Relaxed structures: In6PAs3Sb2

One point defect at a time was put into In6PAs3Sb2: As vacancy (site 1 of 3); As-on-In antisite (site 1 of 6); As interstitial. The perfect cell has 36 atoms. Its lattice was held, and the atoms relaxed.

A neutral As vacancy (site 1 of 3) in In6PAs3Sb2 (P3m1), 36-atom cell, relaxed in PBE:
{"group": "P31m", "cell": {"a": 7.039, "c": 21.055}, "sites": [["As", "2b", "1/3", "2/3", 0.9958], ["As", "3c", 0, 0.6627, 0.339], ["As", "3c", 0, 0.6817, 0.8361], ["In", "1a", 0, 0, 0.2721], ["In", "1a", 0, 0, 0.7534], ["In", "2b", "1/3", "2/3", 0.2648], ["In", "2b", "1/3", "2/3", 0.7593], ["In", "3c", 0, 0.333, 0.4215], ["In", "3c", 0, 0.3533, 0.9099], ["In", "3c", 0, 0.638, 0.0791], ["In", "3c", 0, 0.6681, 0.565], ["P", "1a", 0, 0, 0.4964], ["P", "2b", "1/3", "2/3", 0.4967], ["Sb", "3c", 0, 0.3138, 0.1679], ["Sb", "3c", 0, 0.3382, 0.6641]]}

A neutral As-on-In antisite (site 1 of 6) in In6PAs3Sb2 (P3m1), 36-atom cell, relaxed in PBE:
{"group": "P31m", "cell": {"a": 7.039, "c": 21.055}, "sites": [["As", "1a", 0, 0, 0.0668], ["As", "1a", 0, 0, 0.3377], ["As", "1a", 0, 0, 0.8316], ["As", "2b", "1/3", "2/3", 0.3392], ["As", "2b", "1/3", "2/3", 0.838], ["As", "3c", 0, 0.315, 0.0014], ["In", "1a", 0, 0, 0.5647], ["In", "2b", "1/3", "2/3", 0.0725], ["In", "2b", "1/3", "2/3", 0.565], ["In", "3c", 0, 0.3356, 0.2654], ["In", "3c", 0, 0.3371, 0.7593], ["In", "3c", 0, 0.6682, 0.4213], ["In", "3c", 0, 0.6764, 0.9131], ["P", "3c", 0, 0.3337, 0.4965], ["Sb", "3c", 0, 0.6653, 0.6646], ["Sb", "3c", 0, 0.6661, 0.1682]]}

A neutral As interstitial in In6PAs3Sb2 (P3m1), 36-atom cell, relaxed in PBE:
{"group": "P31m", "cell": {"a": 7.039, "c": 21.055}, "sites": [["As", "1a", 0, 0, 0.175], ["As", "1a", 0, 0, 0.3429], ["As", "1a", 0, 0, 0.8301], ["As", "2b", "1/3", "2/3", 0.3524], ["As", "2b", "1/3", "2/3", 0.8323], ["As", "3c", 0, 0.337, 0.9895], ["In", "1a", 0, 0, 0.0484], ["In", "1a", 0, 0, 0.5728], ["In", "2b", "1/3", "2/3", 0.0607], ["In", "2b", "1/3", "2/3", 0.5721], ["In", "3c", 0, 0.3339, 0.7569], ["In", "3c", 0, 0.3452, 0.2821], ["In", "3c", 0, 0.669, 0.4324], ["In", "3c", 0, 0.6712, 0.9068], ["P", "3c", 0, 0.3318, 0.5026], ["Sb", "3c", 0, 0.6012, 0.1685], ["Sb", "3c", 0, 0.6641, 0.6655]]}
